Relaxed structures: TiPN3

In TiPN3, every Ti atom was replaced by Zr or Hf. Each began in the structure of TiPN3, and the atoms and the lattice relaxed within its symmetry.

TiPN3 (Amm2), relaxed in r2SCAN (VASP):
{"group": "Amm2", "cell": {"a": 2.823, "b": 5.312, "c": 8.483}, "sites": [["N", "2a", 0, 0, 0.1858], ["N", "4e", 0.5, 0.2457, 0.4731], ["P", "2b", 0.5, 0, 0.0744], ["Ti", "2a", 0, 0, 0.4217]]}

TiPN3 (Amm2), relaxed in AM05 (VASP):
{"group": "Amm2", "cell": {"a": 2.812, "b": 5.313, "c": 8.525}, "sites": [["N", "2a", 0, 0, 0.1867], ["N", "4e", 0.5, 0.2446, 0.4729], ["P", "2b", 0.5, 0, 0.0747], ["Ti", "2a", 0, 0, 0.4209]]}

TiPN3 (Amm2), relaxed in vdW-DF-cx (SIESTA):
{"group": "Amm2", "cell": {"a": 2.842, "b": 5.363, "c": 8.491}, "sites": [["N", "2a", 0, 0, 0.1889], ["N", "4e", 0.5, 0.244, 0.471], ["P", "2b", 0.5, 0, 0.074], ["Ti", "2a", 0, 0, 0.4232]]}

ZrPN3 (Amm2), relaxed in PBEsol (Quantum ESPRESSO):
{"group": "Amm2", "cell": {"a": 2.968, "b": 5.51, "c": 8.869}, "sites": [["N", "2a", 0, 0, 0.1805], ["N", "4e", 0.5, 0.2467, 0.9771], ["P", "2b", 0.5, 0, 0.0735], ["Zr", "2a", 0, 0, 0.4198]]}

HfPN3 (Amm2), relaxed in PBEsol (Quantum ESPRESSO):
{"group": "Amm2", "cell": {"a": 2.968, "b": 5.494, "c": 8.769}, "sites": [["Hf", "2a", 0, 0, 0.4205], ["N", "2a", 0, 0, 0.1815], ["N", "4e", 0.5, 0.2482, 0.9766], ["P", "2b", 0.5, 0, 0.0727]]}

HfPN3 (Amm2), relaxed in AM05 (VASP):
{"group": "Amm2", "cell": {"a": 2.954, "b": 5.477, "c": 8.767}, "sites": [["Hf", "2a", 0, 0, 0.42], ["N", "2a", 0, 0, 0.1817], ["N", "4e", 0.5, 0.2486, 0.9768], ["P", "2b", 0.5, 0, 0.0729]]}

HfPN3 (Amm2), relaxed in vdW-DF-cx (SIESTA):
{"group": "Amm2", "cell": {"a": 2.991, "b": 5.529, "c": 8.716}, "sites": [["Hf", "2a", 0, 0, 0.4231], ["N", "2a", 0, 0, 0.1839], ["N", "4e", 0.5, 0.2488, 0.9744], ["P", "2b", 0.5, 0, 0.0722]]}

ZrPN3 (Amm2), held on the lattice of TiPN3, relaxed in r2SCAN (VASP):
{"group": "Amm2", "cell": {"a": 2.823, "b": 5.312, "c": 8.483}, "sites": [["N", "2a", 0, 0, 0.1823], ["N", "4e", 0.5, 0.2406, 0.9738], ["P", "2b", 0.5, 0, 0.0764], ["Zr", "2a", 0, 0, 0.4218]]}

ZrPN3 (Amm2), held on the lattice of TiPN3, relaxed in PBEsol (Quantum ESPRESSO):
{"group": "Amm2", "cell": {"a": 2.816, "b": 5.319, "c": 8.505}, "sites": [["N", "2a", 0, 0, 0.1836], ["N", "4e", 0.5, 0.2414, 0.973], ["P", "2b", 0.5, 0, 0.0769], ["Zr", "2a", 0, 0, 0.4216]]}
